MoGaOI4 (C2)

This crystal was built from MoTlOCl4 (C2) by replacing Tl by Ga, then replacing Cl by I.

How was it computed?
Structure relaxed by rVV10 in our DFT code. Also run on that structure: the hybrid LC-ωPBE (our DFT code).

Computing times, on virtual CPUs of a shared AMD EPYC server
Method | k-points | One run
rVV10 (our DFT code) | 11×11×6 | 2.6 min on 4 CPUs
r2SCAN+rVV10 (VASP) | 11×11×6 | not given
TASK (VASP) | 11×11×6 | not given
HSE06 (our DFT code) | 6×6×3 | 98 s on 6 CPUs
LC-ωPBE (our DFT code) | 6×6×3 | 3.3 min on 6 CPUs
PBEsol+DMFT (w2dynamics) | 10×10×4 | not given
One run is the wall time to compute the 7-atom cell from scratch, at fixed geometry with those k-points, plus any analysis of its bands, orbitals and charges, which differs between methods. DMFT's k-points and times are for primitive cells, which can have fewer atoms, and one run covers its bands and all the iterations of its loop.

The cell's proportions changed by 28% as it relaxed. The relaxed crystal lies within 0.1 Å of the higher symmetry C2/m. In a test of crystals so near a higher symmetry, about one in twenty had stopped over 1 meV per atom short of its minimum. Spin-orbit coupling is left out of the properties listed below, though the crystal holds I. The formation energy's elemental references include the I2 molecule. LC-ωPBE is a long-range-corrected hybrid that was made for molecules, and leaves out a solid's screening. LC-ωPBE typically makes a semiconductor's gap 4.5 eV too wide. Bulk MoGaOI4 was computed with parallel spins. At its relaxed geometry under rVV10, the lower of two antiparallel starts ends within 15 meV per magnetic atom, so the true order is left open. The geometry comes from the rVV10 functional, which tends to make lattice constants too large, by up to about 3%.

What does the calculation predict?
Method | Band gap (eV) | Formation energy (eV/atom) | Spin moment per atom (μB) | Volume per atom (Å³)
rVV10 | 0.00 | −0.955 | 0.14 | 30.53
LC-ωPBE | 3.89 | n/a | 0.14 | n/a

It has no band gap in rVV10. Dynamical mean-field theory (PBEsol+DMFT in w2dynamics; U = 3.7 eV and J = 0.53 eV on Mo d; a static U of 3 eV on I p and 8 eV on O p) describes the paramagnet at 600 K. Such results depend on U and J, and some true Mott insulators stay metals. The paramagnet is a metal whose quasiparticles are damped, so its mass enhancement is rough. It has a mass enhancement of 2.3 and unscreened d moments of up to 0.9 μB.

Where are the atoms?
The crystal is monoclinic (C2). Its primitive cell in extended XYZ format, in Å:
7
Lattice="-1.9149 -2.1515 6.8689 1.9149 -2.1515 6.8689 0 8.0974 0.0807" pbc="T T T"
O 1.909 1.897 6.909
I -0.004 -0.132 8.821
I -0.004 3.926 4.998
I -0.003 3.846 8.914
I -0.003 -0.051 4.904
Mo -0.012 1.897 6.909
Ga 1.895 -2.151 6.869

Ga has 8 I at 3.39 to 3.46 Å; Mo has 4 I at 2.79 to 2.80 and 2 O at 1.91 to 1.92 Å.